Relaxed structures: Co4Pd3Ni

Biaxial strain was applied to Co4Pd3Ni in the (001) plane. Positive strain is tensile. Indices refer to the conventional cell of the ordered crystal (Amm2). The atoms and the rest of the lattice relaxed, so that the only stress is the imposed one.

Co4Pd3Ni (Amm2), -1% biaxial strain in the (001) plane, spin-polarized, relaxed in PBEsol (VASP):
{"group": "Amm2", "cell": {"a": 2.582, "b": 14.204, "c": 5.233}, "sites": [["Co", "4d", 0, 0.133, 0.1202], ["Co", "4e", 0.5, 0.248, 0.3761], ["Ni", "2b", 0.5, 0, 0.8845], ["Pd", "2b", 0.5, 0, 0.3535], ["Pd", "4d", 0, 0.1281, 0.6347]]}

Co4Pd3Ni (Amm2), -2% biaxial strain in the (001) plane, spin-polarized, relaxed in PBEsol (VASP):
{"group": "Amm2", "cell": {"a": 2.556, "b": 14.06, "c": 5.291}, "sites": [["Co", "4d", 0, 0.1333, 0.1184], ["Co", "4e", 0.5, 0.2474, 0.3758], ["Ni", "2b", 0.5, 0, 0.8878], ["Pd", "2b", 0.5, 0, 0.3521], ["Pd", "4d", 0, 0.1276, 0.6359]]}

Co4Pd3Ni (Amm2), -3% biaxial strain in the (001) plane, spin-polarized, relaxed in PBEsol (VASP):
{"group": "Amm2", "cell": {"a": 2.53, "b": 13.917, "c": 5.363}, "sites": [["Co", "4d", 0, 0.1338, 0.1159], ["Co", "4e", 0.5, 0.2466, 0.3753], ["Ni", "2b", 0.5, 0, 0.8918], ["Pd", "2b", 0.5, 0, 0.3504], ["Pd", "4d", 0, 0.127, 0.6376]]}

Co4Pd3Ni (Amm2), -3% biaxial strain in the (001) plane, other dimensions held, spin-polarized, relaxed in PBEsol (VASP):
{"group": "Amm2", "cell": {"a": 2.53, "b": 13.917, "c": 5.186}, "sites": [["Co", "4d", 0, 0.1331, 0.1193], ["Co", "4e", 0.5, 0.2476, 0.3759], ["Ni", "2b", 0.5, 0, 0.8861], ["Pd", "2b", 0.5, 0, 0.353], ["Pd", "4d", 0, 0.1277, 0.6353]]}
